Relaxed structures: Hf3TaN

In Hf3TaN, every Ta atom was replaced by V, Nb or Sb. Each began in the structure of Hf3TaN, and the atoms and the lattice relaxed within its symmetry.

Hf3TaN (Pm-3m), relaxed in r2SCAN (VASP):
{"group": "Pm-3m", "cell": {"a": 4.431}, "sites": [["Hf", "3c", 0, 0.5, 0.5], ["N", "1b", 0.5, 0.5, 0.5], ["Ta", "1a", 0, 0, 0]]}

Hf3TaN (Pm-3m), relaxed in PBEsol (VASP):
{"group": "Pm-3m", "cell": {"a": 4.4}, "sites": [["Hf", "3c", 0, 0.5, 0.5], ["N", "1b", 0.5, 0.5, 0.5], ["Ta", "1a", 0, 0, 0]]}

Hf3TaN (Pm-3m), relaxed in WC (GPAW):
{"group": "Pm-3m", "cell": {"a": 4.417}, "sites": [["Hf", "3c", 0, 0.5, 0.5], ["N", "1b", 0.5, 0.5, 0.5], ["Ta", "1a", 0, 0, 0]]}

Hf3TaN (Pm-3m), relaxed in r2SCAN+rVV10 (VASP):
{"group": "Pm-3m", "cell": {"a": 4.423}, "sites": [["Hf", "3c", 0, 0.5, 0.5], ["N", "1b", 0.5, 0.5, 0.5], ["Ta", "1a", 0, 0, 0]]}

Hf3TaN (Pm-3m), relaxed in TM (VASP):
{"group": "Pm-3m", "cell": {"a": 4.417}, "sites": [["Hf", "3c", 0, 0.5, 0.5], ["N", "1b", 0.5, 0.5, 0.5], ["Ta", "1a", 0, 0, 0]]}

Hf3VN (Pm-3m), unstable to distortion according to a learned potential, relaxed in r2SCAN (VASP):
{"group": "Pm-3m", "cell": {"a": 4.382}, "sites": [["Hf", "3c", 0, 0.5, 0.5], ["N", "1b", 0.5, 0.5, 0.5], ["V", "1a", 0, 0, 0]]}

Hf3VN (Pm-3m), unstable to distortion according to a learned potential, relaxed in PBEsol (VASP):
{"group": "Pm-3m", "cell": {"a": 4.352}, "sites": [["Hf", "3c", 0, 0.5, 0.5], ["N", "1b", 0.5, 0.5, 0.5], ["V", "1a", 0, 0, 0]]}

Hf3VN (Pm-3m), unstable to distortion according to a learned potential, relaxed in WC (GPAW):
{"group": "Pm-3m", "cell": {"a": 4.371}, "sites": [["Hf", "3c", 0, 0.5, 0.5], ["N", "1b", 0.5, 0.5, 0.5], ["V", "1a", 0, 0, 0]]}

Hf3VN (Pm-3m), unstable to distortion according to a learned potential, relaxed in r2SCAN+rVV10 (VASP):
{"group": "Pm-3m", "cell": {"a": 4.375}, "sites": [["Hf", "3c", 0, 0.5, 0.5], ["N", "1b", 0.5, 0.5, 0.5], ["V", "1a", 0, 0, 0]]}

Hf3VN (Pm-3m), unstable to distortion according to a learned potential, relaxed in TM (VASP):
{"group": "Pm-3m", "cell": {"a": 4.368}, "sites": [["Hf", "3c", 0, 0.5, 0.5], ["N", "1b", 0.5, 0.5, 0.5], ["V", "1a", 0, 0, 0]]}

Hf3NbN (Pm-3m), relaxed in PBEsol (VASP):
{"group": "Pm-3m", "cell": {"a": 4.403}, "sites": [["Hf", "3c", 0, 0.5, 0.5], ["N", "1b", 0.5, 0.5, 0.5], ["Nb", "1a", 0, 0, 0]]}

Hf3NbN (Pm-3m), relaxed in WC (GPAW):
{"group": "Pm-3m", "cell": {"a": 4.42}, "sites": [["Hf", "3c", 0, 0.5, 0.5], ["N", "1b", 0.5, 0.5, 0.5], ["Nb", "1a", 0, 0, 0]]}

Hf3NbN (Pm-3m), relaxed in r2SCAN+rVV10 (VASP):
{"group": "Pm-3m", "cell": {"a": 4.43}, "sites": [["Hf", "3c", 0, 0.5, 0.5], ["N", "1b", 0.5, 0.5, 0.5], ["Nb", "1a", 0, 0, 0]]}

Hf3NbN (Pm-3m), relaxed in TM (VASP):
{"group": "Pm-3m", "cell": {"a": 4.422}, "sites": [["Hf", "3c", 0, 0.5, 0.5], ["N", "1b", 0.5, 0.5, 0.5], ["Nb", "1a", 0, 0, 0]]}

Hf3SbN (Pm-3m), unstable to distortion according to a learned potential, relaxed in PBEsol (VASP):
{"group": "Pm-3m", "cell": {"a": 4.423}, "sites": [["Hf", "3c", 0, 0.5, 0.5], ["N", "1b", 0.5, 0.5, 0.5], ["Sb", "1a", 0, 0, 0]]}

Hf3SbN (Pm-3m), unstable to distortion according to a learned potential, relaxed in WC (GPAW):
{"group": "Pm-3m", "cell": {"a": 4.438}, "sites": [["Hf", "3c", 0, 0.5, 0.5], ["N", "1b", 0.5, 0.5, 0.5], ["Sb", "1a", 0, 0, 0]]}

Hf3SbN (Pm-3m), unstable to distortion according to a learned potential, relaxed in r2SCAN+rVV10 (VASP):
{"group": "Pm-3m", "cell": {"a": 4.439}, "sites": [["Hf", "3c", 0, 0.5, 0.5], ["N", "1b", 0.5, 0.5, 0.5], ["Sb", "1a", 0, 0, 0]]}

Hf3SbN (Pm-3m), unstable to distortion according to a learned potential, relaxed in TM (VASP):
{"group": "Pm-3m", "cell": {"a": 4.429}, "sites": [["Hf", "3c", 0, 0.5, 0.5], ["N", "1b", 0.5, 0.5, 0.5], ["Sb", "1a", 0, 0, 0]]}

Hf3VN (Pm-3m), held on the lattice of Hf3TaN, spin-polarized, relaxed in r2SCAN (VASP):
{"group": "Pm-3m", "cell": {"a": 4.432}, "sites": [["Hf", "3c", 0, 0.5, 0.5], ["N", "1b", 0.5, 0.5, 0.5], ["V", "1a", 0, 0, 0]]}

Hf3VN (Pm-3m), held on the lattice of Hf3TaN, spin-polarized, relaxed in PBEsol (VASP):
{"group": "Pm-3m", "cell": {"a": 4.4}, "sites": [["Hf", "3c", 0, 0.5, 0.5], ["N", "1b", 0.5, 0.5, 0.5], ["V", "1a", 0, 0, 0]]}

Hf3VN (Pm-3m), held on the lattice of Hf3TaN, spin-polarized, relaxed in WC (GPAW):
{"group": "Pm-3m", "cell": {"a": 4.417}, "sites": [["Hf", "3c", 0, 0.5, 0.5], ["N", "1b", 0.5, 0.5, 0.5], ["V", "1a", 0, 0, 0]]}

Hf3VN (Pm-3m), held on the lattice of Hf3TaN, spin-polarized, relaxed in r2SCAN+rVV10 (VASP):
{"group": "Pm-3m", "cell": {"a": 4.423}, "sites": [["Hf", "3c", 0, 0.5, 0.5], ["N", "1b", 0.5, 0.5, 0.5], ["V", "1a", 0, 0, 0]]}

Hf3VN (Pm-3m), held on the lattice of Hf3TaN, spin-polarized, relaxed in TM (VASP):
{"group": "Pm-3m", "cell": {"a": 4.417}, "sites": [["Hf", "3c", 0, 0.5, 0.5], ["N", "1b", 0.5, 0.5, 0.5], ["V", "1a", 0, 0, 0]]}
